Relaxed structures: Sc3Ir2Co

Films of Sc3Ir2Co with (010) faces were cut to different thicknesses. Each has the bulk's composition, and bare surfaces. Indices refer to the conventional cell of the ordered crystal (Cmmm). On the cubic axes of the simpler crystal in which Co and Ir aren't told apart, (010) is of the type {110}. The in-plane lattice was held at the bulk's, and all atoms relaxed.

Sc3Ir2Co (Cmmm), spin-polarized, relaxed in PBEsol:
{"group": "Cmmm", "cell": {"a": 4.462, "b": 13.376, "c": 6.324}, "sites": [["Co", "4i", 0, 0.1665, 0], ["Ir", "2b", 0, 0.5, 0], ["Ir", "2c", 0, 0.5, 0.5], ["Ir", "4j", 0, 0.1663, 0.5], ["Sc", "4k", 0, 0, 0.2465], ["Sc", "8n", 0, 0.3312, 0.244]]}

The (010) surface of Sc3Ir2Co (Cmmm), 6.7 Å film, spin-polarized, relaxed in r2SCAN:
12
Lattice="6.3979 0 0 0 4.5097 0 0 0 17.515" pbc="T T F"
Sc 1.638 0 6.46
Sc 4.76 0 6.46
Co 0 2.255 6.626
Ir 3.199 2.255 6.612
Ir 0 0 8.757
Ir 3.199 0 8.757
Sc 1.602 2.255 8.757
Sc 4.796 2.255 8.757
Co 0 2.255 10.889
Ir 3.199 2.255 10.903
Sc 1.638 0 11.055
Sc 4.76 0 11.055

The (010) surface of Sc3Ir2Co (Cmmm), 6.7 Å film, spin-polarized, relaxed in PBEsol:
12
Lattice="6.3237 0 0 0 4.4623 0 0 0 17.515" pbc="T T F"
Sc 1.589 0 6.464
Sc 4.735 0 6.464
Ir 3.162 2.231 6.631
Co 0 2.231 6.735
Ir 0 0 8.757
Ir 3.162 0 8.757
Sc 1.57 2.231 8.757
Sc 4.753 2.231 8.757
Co 0 2.231 10.78
Ir 3.162 2.231 10.884
Sc 1.589 0 11.05
Sc 4.735 0 11.05

The (010) surface of Sc3Ir2Co (Cmmm), 13.4 Å film, spin-polarized, relaxed in r2SCAN:
24
Lattice="6.3979 0 0 0 4.5097 0 0 0 24.2034" pbc="T T F"
Sc 1.641 0 6.404
Sc 4.757 0 6.404
Co 0 2.255 6.594
Ir 3.199 2.255 6.605
Ir 0 0 8.673
Ir 3.199 0 8.725
Sc 1.588 2.255 8.717
Sc 4.81 2.255 8.717
Sc 1.568 0 10.99
Sc 4.83 0 10.99
Co 0 2.255 10.987
Ir 3.199 2.255 10.986
Co 0 0 13.217
Ir 3.199 0 13.217
Sc 1.568 2.255 13.214
Sc 4.83 2.255 13.214
Sc 1.588 0 15.487
Sc 4.81 0 15.487
Ir 0 2.255 15.531
Ir 3.199 2.255 15.478
Co 0 0 17.609
Ir 3.199 0 17.598
Sc 1.641 2.255 17.799
Sc 4.757 2.255 17.799

The (010) surface of Sc3Ir2Co (Cmmm), 13.4 Å film, spin-polarized, relaxed in PBEsol:
24
Lattice="6.3237 0 0 0 4.4623 0 0 0 24.2034" pbc="T T F"
Sc 1.591 0 6.448
Sc 4.733 0 6.448
Ir 3.162 2.231 6.67
Co 0 2.231 6.772
Ir 0 0 8.717
Ir 3.162 0 8.758
Sc 1.56 2.231 8.751
Sc 4.763 2.231 8.751
Sc 1.54 0 11.001
Sc 4.784 0 11.001
Co 0 2.231 11.014
Ir 3.162 2.231 11.003
Co 0 0 13.189
Ir 3.162 0 13.201
Sc 1.54 2.231 13.202
Sc 4.784 2.231 13.202
Ir 3.162 2.231 15.446
Sc 1.56 0 15.452
Sc 4.763 0 15.452
Ir 0 2.231 15.487
Co 0 0 17.431
Ir 3.162 0 17.534
Sc 1.591 2.231 17.756
Sc 4.733 2.231 17.756

The (010) surface of Sc3Ir2Co (Cmmm), 20.1 Å film, spin-polarized, relaxed in r2SCAN:
36
Lattice="6.3979 0 0 0 4.5097 0 0 0 30.8919" pbc="T T F"
Sc 1.649 0 6.38
Sc 4.749 0 6.38
Co 0 2.255 6.558
Ir 3.199 2.255 6.569
Ir 0 0 8.64
Ir 3.199 0 8.695
Sc 1.587 2.255 8.683
Sc 4.811 2.255 8.683
Co 0 2.255 10.946
Sc 1.567 0 10.954
Sc 4.831 0 10.954
Ir 3.199 2.255 10.95
Co 0 0 13.187
Ir 3.199 0 13.198
Sc 1.569 2.255 13.168
Sc 4.829 2.255 13.168
Sc 1.58 0 15.446
Sc 4.818 0 15.446
Ir 0 2.255 15.446
Ir 3.199 2.255 15.446
Co 0 0 17.705
Ir 3.199 0 17.694
Sc 1.569 2.255 17.724
Sc 4.829 2.255 17.724
Sc 1.567 0 19.938
Sc 4.831 0 19.938
Co 0 2.255 19.946
Ir 3.199 2.255 19.942
Ir 3.199 0 22.197
Sc 1.587 2.255 22.209
Sc 4.811 2.255 22.209
Ir 0 0 22.252
Co 0 2.255 24.334
Ir 3.199 2.255 24.323
Sc 1.649 0 24.512
Sc 4.749 0 24.512

The (010) surface of Sc3Ir2Co (Cmmm), 20.1 Å film, spin-polarized, relaxed in PBEsol:
36
Lattice="6.3237 0 0 0 4.4623 0 0 0 30.8919" pbc="T T F"
Sc 1.59 0 6.449
Sc 4.734 0 6.449
Ir 3.162 2.231 6.668
Co 0 2.231 6.762
Ir 0 0 8.722
Sc 1.56 2.231 8.746
Sc 4.764 2.231 8.746
Ir 3.162 0 8.762
Sc 1.54 0 10.997
Sc 4.784 0 10.997
Co 0 2.231 11.009
Ir 3.162 2.231 11.003
Co 0 0 13.215
Ir 3.162 0 13.22
Sc 1.542 2.231 13.187
Sc 4.781 2.231 13.187
Sc 1.558 0 15.446
Sc 4.766 0 15.446
Ir 0 2.231 15.446
Ir 3.162 2.231 15.446
Co 0 0 17.677
Ir 3.162 0 17.671
Sc 1.542 2.231 17.705
Sc 4.781 2.231 17.705
Sc 1.54 0 19.895
Sc 4.784 0 19.895
Co 0 2.231 19.883
Ir 3.162 2.231 19.889
Ir 3.162 0 22.13
Sc 1.56 2.231 22.146
Sc 4.764 2.231 22.146
Ir 0 0 22.17
Co 0 2.231 24.13
Ir 3.162 2.231 24.224
Sc 1.59 0 24.442
Sc 4.734 0 24.442
